Relaxed structures: Zr4Mo5Fe3

A uniaxial stress strained Zr4Mo5Fe3 along [010]. Positive strain is tensile. Indices refer to the conventional cell of the ordered crystal (C2/m). On the cubic axes of the simpler crystal in which Fe and Mo aren't told apart, [010] is of the type <110>. The atoms and the rest of the lattice relaxed, so that the only stress is the imposed one.

Zr4Mo5Fe3 (C2/m), -1% uniaxial strain along [010], spin-polarized, relaxed in PBE (Quantum ESPRESSO):
{"group": "C2/m", "cell": {"a": 9.205, "b": 5.166, "c": 9.039, "beta": 109.95}, "sites": [["Fe", "2a", 0, 0, 0], ["Fe", "4f", 0.25, 0.25, 0.5], ["Mo", "2d", 0, 0.5, 0.5], ["Mo", "4e", 0.25, 0.25, 0], ["Mo", "4i", 0.2487, 0, 0.2561], ["Zr", "4i", 0.0624, 0.5, 0.1907], ["Zr", "4i", 0.0631, 0, 0.6829]]}

Zr4Mo5Fe3 (C2/m), +1% uniaxial strain along [010], spin-polarized, relaxed in PBE (Quantum ESPRESSO):
{"group": "C2/m", "cell": {"a": 9.148, "b": 5.27, "c": 8.959, "beta": 109.77}, "sites": [["Fe", "2a", 0, 0, 0], ["Fe", "4f", 0.25, 0.25, 0.5], ["Mo", "2d", 0, 0.5, 0.5], ["Mo", "4e", 0.25, 0.25, 0], ["Mo", "4i", 0.2484, 0, 0.2555], ["Zr", "4i", 0.0622, 0.5, 0.1913], ["Zr", "4i", 0.0631, 0, 0.6833]]}

Zr4Mo5Fe3 (C2/m), +2% uniaxial strain along [010], spin-polarized, relaxed in PBE (Quantum ESPRESSO):
{"group": "C2/m", "cell": {"a": 9.116, "b": 5.322, "c": 8.918, "beta": 109.64}, "sites": [["Fe", "2a", 0, 0, 0], ["Fe", "4f", 0.25, 0.25, 0.5], ["Mo", "2d", 0, 0.5, 0.5], ["Mo", "4e", 0.25, 0.25, 0], ["Mo", "4i", 0.248, 0, 0.2553], ["Zr", "4i", 0.062, 0.5, 0.1915], ["Zr", "4i", 0.0633, 0, 0.6835]]}

Zr4Mo5Fe3 (C2/m), +2% uniaxial strain along [010], other dimensions held, spin-polarized, relaxed in PBE (Quantum ESPRESSO):
{"group": "C2/m", "cell": {"a": 9.176, "b": 5.322, "c": 8.998, "beta": 109.86}, "sites": [["Fe", "2a", 0, 0, 0], ["Fe", "4f", 0.25, 0.25, 0.5], ["Mo", "2d", 0, 0.5, 0.5], ["Mo", "4e", 0.25, 0.25, 0], ["Mo", "4i", 0.2492, 0, 0.255], ["Zr", "4i", 0.0625, 0.5, 0.1913], ["Zr", "4i", 0.0626, 0, 0.6837]]}
